Relaxed structures: Sc2TiRu3Si3

Films of Sc2TiRu3Si3 with (010) faces were cut to different thicknesses. Each has the bulk's composition, and bare surfaces. Indices refer to the conventional cell of the ordered crystal (Amm2). On the hexagonal axes of the simpler crystal in which Sc and Ti aren't told apart, (010) is of the type {10-10}. The in-plane lattice was held at the bulk's, and all atoms relaxed.

Sc2TiRu3Si3 (Amm2), relaxed in PBEsol:
{"group": "Amm2", "cell": {"a": 3.363, "b": 11.611, "c": 6.753}, "sites": [["Ru", "2b", 0.5, 0, 0.9519], ["Ru", "4e", 0.5, 0.1244, 0.3337], ["Sc", "4d", 0, 0.2026, 0.0006], ["Si", "2a", 0, 0, 0.2093], ["Si", "4e", 0.5, 0.1622, 0.7016], ["Ti", "2a", 0, 0, 0.6114]]}

Sc2TiRu3Si3 (Amm2), relaxed in r2SCAN+rVV10:
{"group": "Amm2", "cell": {"a": 3.369, "b": 11.661, "c": 6.783}, "sites": [["Ru", "2b", 0.5, 0, 0.9522], ["Ru", "4e", 0.5, 0.1242, 0.3335], ["Sc", "4d", 0, 0.2023, 0.0008], ["Si", "2a", 0, 0, 0.2097], ["Si", "4e", 0.5, 0.1619, 0.7013], ["Ti", "2a", 0, 0, 0.6114]]}

The (010) surface of Sc2TiRu3Si3 (Amm2), 5.8 Å film, relaxed in r2SCAN:
9
Lattice="6.7929 0 0 0 3.3818 0 0 0 17.705" pbc="T T F"
Sc 3.358 0 6.569
Si 5.508 1.691 6.843
Ru 1.081 1.691 7.457
Si 1.938 0 8.852
Ti 6.034 0 8.852
Ru 3.759 1.691 8.852
Ru 1.081 1.691 10.248
Si 5.508 1.691 10.862
Sc 3.358 0 11.136

The (010) surface of Sc2TiRu3Si3 (Amm2), 5.8 Å film, relaxed in PBEsol:
9
Lattice="6.7535 0 0 0 3.3629 0 0 0 17.705" pbc="T T F"
Sc 3.318 0 6.569
Si 5.47 1.681 6.856
Ru 1.08 1.681 7.456
Si 1.943 0 8.852
Ti 6.013 0 8.852
Ru 3.75 1.681 8.852
Ru 1.08 1.681 10.248
Si 5.47 1.681 10.849
Sc 3.318 0 11.136

The (010) surface of Sc2TiRu3Si3 (Amm2), 5.8 Å film, relaxed in r2SCAN+rVV10:
9
Lattice="6.7834 0 0 0 3.3689 0 0 0 17.705" pbc="T T F"
Sc 3.345 0 6.562
Si 5.5 1.684 6.839
Ru 1.081 1.684 7.457
Si 1.941 0 8.852
Ti 6.027 0 8.852
Ru 3.758 1.684 8.852
Ru 1.081 1.684 10.248
Si 5.5 1.684 10.866
Sc 3.345 0 11.143

The (010) surface of Sc2TiRu3Si3 (Amm2), 11.6 Å film, relaxed in r2SCAN:
18
Lattice="6.7929 0 0 0 3.3818 0 0 0 23.5184" pbc="T T F"
Sc 3.35 0 6.526
Si 5.505 1.691 6.833
Ru 1.078 1.691 7.463
Si 1.951 0 8.827
Ti 6.021 0 8.843
Ru 3.747 1.691 8.811
Ru 1.138 1.691 10.314
Si 5.436 1.691 10.736
Sc 3.398 0 11.18
Sc 0.001 0 12.338
Si 2.04 1.691 12.782
Ru 4.534 1.691 13.205
Ti 2.624 0 14.676
Si 5.348 0 14.691
Ru 0.351 1.691 14.708
Ru 4.475 1.691 16.055
Si 2.108 1.691 16.685
Sc 6.747 0 16.992

The (010) surface of Sc2TiRu3Si3 (Amm2), 11.6 Å film, relaxed in PBEsol:
18
Lattice="6.7535 0 0 0 3.3629 0 0 0 23.5184" pbc="T T F"
Sc 3.313 0 6.55
Si 5.47 1.681 6.862
Ru 1.075 1.681 7.483
Ru 3.733 1.681 8.822
Si 1.949 0 8.852
Ti 5.988 0 8.861
Ru 1.129 1.681 10.328
Si 5.402 1.681 10.746
Sc 3.382 0 11.188
Sc 0.005 0 12.33
Si 2.025 1.681 12.772
Ru 4.506 1.681 13.191
Ti 2.611 0 14.657
Si 5.326 0 14.666
Ru 0.357 1.681 14.696
Ru 4.452 1.681 16.036
Si 2.093 1.681 16.657
Sc 6.689 0 16.968

The (010) surface of Sc2TiRu3Si3 (Amm2), 11.6 Å film, relaxed in r2SCAN+rVV10:
18
Lattice="6.7834 0 0 0 3.3689 0 0 0 23.5184" pbc="T T F"
Sc 3.337 0 6.524
Si 5.496 1.684 6.833
Ru 1.078 1.684 7.467
Si 1.952 0 8.832
Ti 6.014 0 8.845
Ru 3.745 1.684 8.815
Ru 1.136 1.684 10.318
Si 5.429 1.684 10.738
Sc 3.393 0 11.18
Sc 0.001 0 12.339
Si 2.037 1.684 12.78
Ru 4.528 1.684 13.2
Ti 2.622 0 14.674
Si 5.344 0 14.687
Ru 0.353 1.684 14.704
Ru 4.469 1.684 16.051
Si 2.105 1.684 16.686
Sc 6.729 0 16.994

The (010) surface of Sc2TiRu3Si3 (Amm2), 17.4 Å film, relaxed in r2SCAN:
27
Lattice="6.7929 0 0 0 3.3818 0 0 0 29.3318" pbc="T T F"
Sc 3.345 0 6.509
Si 5.501 1.691 6.817
Ru 1.076 1.691 7.45
Si 1.951 0 8.812
Ti 6.02 0 8.825
Ru 3.744 1.691 8.796
Ru 1.138 1.691 10.298
Si 5.429 1.691 10.718
Sc 3.393 0 11.17
Sc 0.002 0 12.305
Si 2.04 1.691 12.771
Ru 4.531 1.691 13.214
Ti 2.64 0 14.666
Si 5.369 0 14.666
Ru 0.332 1.691 14.666
Ru 4.531 1.691 16.118
Si 2.04 1.691 16.561
Sc 0.002 0 17.026
Sc 3.393 0 18.162
Si 5.429 1.691 18.614
Ru 1.138 1.691 19.033
Si 1.951 0 20.52
Ti 6.02 0 20.506
Ru 3.744 1.691 20.535
Ru 1.076 1.691 21.882
Si 5.501 1.691 22.515
Sc 3.345 0 22.823

The (010) surface of Sc2TiRu3Si3 (Amm2), 17.4 Å film, relaxed in PBEsol:
27
Lattice="6.7535 0 0 0 3.3629 0 0 0 29.3318" pbc="T T F"
Sc 3.31 0 6.551
Si 5.466 1.681 6.865
Ru 1.073 1.681 7.486
Ru 3.73 1.681 8.826
Si 1.949 0 8.854
Ti 5.986 0 8.864
Ru 1.129 1.681 10.329
Si 5.395 1.681 10.747
Sc 3.376 0 11.195
Sc 0.003 0 12.317
Si 2.025 1.681 12.778
Ru 4.503 1.681 13.218
Ti 2.626 0 14.666
Si 5.342 0 14.666
Ru 0.334 1.681 14.666
Ru 4.503 1.681 16.113
Si 2.025 1.681 16.553
Sc 0.003 0 17.015
Sc 3.376 0 18.136
Si 5.395 1.681 18.585
Ru 1.129 1.681 19.003
Si 1.949 0 20.478
Ti 5.986 0 20.467
Ru 3.73 1.681 20.505
Ru 1.073 1.681 21.846
Si 5.466 1.681 22.466
Sc 3.31 0 22.78

The (010) surface of Sc2TiRu3Si3 (Amm2), 17.4 Å film, relaxed in r2SCAN+rVV10:
27
Lattice="6.7834 0 0 0 3.3689 0 0 0 29.3318" pbc="T T F"
Sc 3.332 0 6.511
Si 5.492 1.684 6.821
Ru 1.075 1.684 7.458
Si 1.952 0 8.821
Ti 6.012 0 8.832
Ru 3.741 1.684 8.805
Ru 1.136 1.684 10.308
Si 5.421 1.684 10.724
Sc 3.388 0 11.174
Sc 0.002 0 12.309
Si 2.037 1.684 12.773
Ru 4.525 1.684 13.214
Ti 2.639 0 14.666
Si 5.364 0 14.666
Ru 0.334 1.684 14.666
Ru 4.525 1.684 16.117
Si 2.037 1.684 16.559
Sc 0.002 0 17.023
Sc 3.388 0 18.158
Si 5.421 1.684 18.607
Ru 1.136 1.684 19.024
Si 1.952 0 20.511
Ti 6.012 0 20.499
Ru 3.741 1.684 20.527
Ru 1.075 1.684 21.874
Si 5.492 1.684 22.511
Sc 3.332 0 22.821
